Relaxed structures: LiNbO3

In LiNbO3, one O atom in 18 (2-fold site) was replaced by N, F or P. All runs used one cell of 30 atoms, in which the atoms and the lattice relaxed.

N substituting for O (2-fold site) in LiNbO3 (Pm), 1 in 18, spin-polarized, relaxed in r2SCAN (VASP):
30
Lattice="3.9021 3.9088 -4.1297 3.9021 -3.9088 -4.1297 -3.897 0 -8.2545" pbc="T T T"
Li 3.904 -0.025 -16.388
O 1.894 -1.954 -13.529
O 1.902 1.954 -13.522
Li 0.002 0.025 -12.259
Li 3.925 0.027 -12.246
O 1.967 0.026 -11.587
O 5.858 -0.011 -11.47
O -0.008 1.954 -11.504
O 0.02 -1.954 -11.433
Nb 1.958 -1.954 -11.219
Nb 1.946 1.954 -11.165
O 1.922 1.954 -9.377
N 1.944 -1.954 -9.333
Li 3.881 -0.001 -8.16
Li 0.023 -0.027 -8.117
O 3.899 -1.954 -7.488
O -1.936 -0.026 -7.457
O 3.9 1.954 -7.465
O 0.019 -1.954 -7.381
O 5.843 0.001 -7.407
O 1.956 0.011 -7.34
O -0.002 1.954 -7.345
Nb 1.966 -1.954 -7.026
Nb 1.975 1.954 -7.019
O 2.052 -1.954 -5.225
O 2.017 1.954 -5.239
Li -0.021 0.001 -4.03
O 1.941 -0.001 -3.277
Nb 1.929 -1.954 -2.918
Nb 1.94 1.954 -2.928

N substituting for O (2-fold site) in LiNbO3 (Pm), 1 in 18, spin-polarized, relaxed in PBEsol (VASP):
30
Lattice="3.9065 3.9092 -4.0797 3.9065 -3.9092 -4.0797 -3.8931 0 -8.1468" pbc="T T T"
Li 3.915 -0.01 -16.203
O 1.879 -1.955 -13.347
O 1.907 1.955 -13.331
Li 0.008 0.01 -12.123
Li 3.934 0.027 -12.096
O 1.978 0.024 -11.427
O 5.867 -0.01 -11.318
O -0.003 1.955 -11.344
O 0.026 -1.955 -11.245
Nb 1.969 -1.955 -11.074
Nb 1.948 1.955 -11.042
N 1.962 -1.955 -9.196
O 1.927 1.955 -9.242
Li 3.882 -0.006 -8.091
Li 0.027 -0.027 -8.016
O 3.903 -1.955 -7.414
O 3.908 1.955 -7.384
O 0.026 -1.955 -7.273
O -1.928 -0.024 -7.347
O 5.847 0.002 -7.311
O 1.96 0.01 -7.239
O 0.008 1.955 -7.242
Nb 1.972 -1.955 -6.956
Nb 1.984 1.955 -6.954
O 2.029 1.955 -5.163
O 2.094 -1.955 -5.14
Li -0.025 0.006 -4.011
O 1.94 -0.002 -3.231
Nb 1.929 -1.955 -2.897
Nb 1.94 1.955 -2.912

F substituting for O (2-fold site) in LiNbO3 (Pm), 1 in 18, spin-polarized, relaxed in r2SCAN (VASP):
30
Lattice="3.9285 3.928 -4.0751 3.9285 -3.928 -4.0751 -3.9208 0 -8.1427" pbc="T T T"
Li 3.908 -0.026 -16.032
O 1.916 -1.964 -13.337
O 1.956 1.964 -13.294
Li -0.021 0.026 -11.957
Li 3.99 0.037 -12.008
Nb 1.969 -1.964 -11.371
O 1.977 -0.004 -11.373
O 5.901 0.008 -11.389
O 0.009 -1.964 -11.331
O -0.007 1.964 -11.341
Nb 1.982 1.964 -11.035
F 1.979 -1.964 -9.342
O 1.995 1.964 -9.244
Li 3.908 0.033 -7.963
Li 0.061 -0.037 -7.933
O 3.917 -1.964 -7.364
O 0.029 -1.964 -7.316
O -1.952 0.004 -7.298
O 1.973 -0.008 -7.314
O 5.881 -0.002 -7.297
O 0.006 1.964 -7.327
O 3.926 1.964 -7.294
Nb 1.976 1.964 -6.98
Nb 1.977 -1.964 -6.925
O 1.997 -1.964 -5.152
O 1.969 1.964 -5.17
Li -0.02 -0.033 -3.888
O 1.953 0.002 -3.222
Nb 1.944 1.964 -3.002
Nb 1.952 -1.964 -2.864

F substituting for O (2-fold site) in LiNbO3 (Pm), 1 in 18, spin-polarized, relaxed in PBEsol (VASP):
30
Lattice="3.9255 3.9228 -4.0491 3.9255 -3.9228 -4.0491 -3.9144 0 -8.0874" pbc="T T T"
Li 3.904 -0.024 -15.949
O 1.926 -1.961 -13.248
O 1.965 1.961 -13.196
Li -0.022 0.024 -11.9
Li 3.976 0.041 -11.933
O 0.012 -1.961 -11.254
Nb 1.968 -1.961 -11.297
O 1.978 -0.003 -11.288
O 5.899 0.01 -11.309
O -0.001 1.961 -11.267
Nb 1.98 1.961 -10.971
F 1.976 -1.961 -9.27
O 1.984 1.961 -9.17
Li 0.051 -0.041 -7.884
Li 3.91 0.016 -7.909
O 0.031 -1.961 -7.253
O 3.915 -1.961 -7.312
O 1.974 -0.01 -7.26
O 0.009 1.961 -7.266
O 3.927 1.961 -7.25
O -1.947 0.003 -7.239
O 5.879 -0.002 -7.245
Nb 1.975 1.961 -6.954
Nb 1.975 -1.961 -6.885
O 2.007 -1.961 -5.106
O 1.974 1.961 -5.133
Li -0.016 -0.016 -3.86
O 1.953 0.002 -3.196
Nb 1.948 1.961 -3.002
Nb 1.952 -1.961 -2.856

P substituting for O (2-fold site) in LiNbO3 (Pm), 1 in 18, spin-polarized, relaxed in r2SCAN (VASP):
30
Lattice="3.7791 3.8755 -4.4273 3.7791 -3.8755 -4.4273 -3.9061 0 -8.9703" pbc="T T T"
Li 3.6 -0.024 -17.75
O 1.993 1.938 -14.756
O 2.123 -1.938 -14.715
Li 3.954 -0.013 -13.362
Li -0.179 0.024 -13.323
O 1.793 0.017 -12.794
O -0.155 1.938 -12.774
O -0.123 -1.938 -12.728
Nb 1.817 -1.938 -12.491
Nb 1.809 1.938 -12.285
O 5.609 -0.018 -12.052
O 1.7 1.938 -10.535
P 2.016 -1.938 -10.136
Li 0.175 0.013 -8.934
Li 3.648 -0.009 -8.574
O -1.986 -0.017 -8.367
O 0.002 -1.938 -8.077
O 0.035 1.938 -8.141
O 5.63 -0.004 -7.927
O 1.829 0.018 -7.625
O 3.66 1.938 -7.645
O 3.723 -1.938 -7.462
Nb 1.772 -1.938 -7.228
Nb 1.739 1.938 -7.191
O 1.502 -1.938 -5.469
O 1.459 1.938 -5.437
Li -0.131 0.009 -4.147
O 1.851 0.004 -3.5
Nb 1.863 -1.938 -3.097
Nb 1.919 1.938 -3.071

P substituting for O (2-fold site) in LiNbO3 (Pm), 1 in 18, spin-polarized, relaxed in PBEsol (VASP):
30
Lattice="3.7558 3.8756 -4.3504 3.7558 -3.8756 -4.3504 -3.928 0 -8.8538" pbc="T T T"
Li 3.541 -0.023 -17.48
O 2.079 -1.938 -14.469
O 1.905 1.938 -14.512
Li 3.942 -0.036 -13.204
Li -0.215 0.023 -13.13
O 1.739 0.012 -12.58
O -0.193 1.938 -12.587
O -0.175 -1.938 -12.534
Nb 1.762 -1.938 -12.313
Nb 1.779 1.938 -12.128
O 5.552 -0.021 -11.837
O 1.692 1.938 -10.366
P 2.016 -1.938 -9.951
Li 0.186 0.036 -8.854
Li 3.613 -0.004 -8.51
O -2.017 -0.012 -8.23
O -0.008 -1.938 -8.02
O 0.013 1.938 -8.028
O 5.587 -0.006 -7.786
O 1.797 0.021 -7.486
O 3.611 1.938 -7.5
O 3.689 -1.938 -7.279
Nb 1.748 -1.938 -7.128
Nb 1.695 1.938 -7.07
O 1.436 -1.938 -5.364
O 1.384 1.938 -5.309
Li -0.143 0.004 -4.16
O 1.831 0.006 -3.435
Nb 1.826 -1.938 -3.056
Nb 1.9 1.938 -3.027
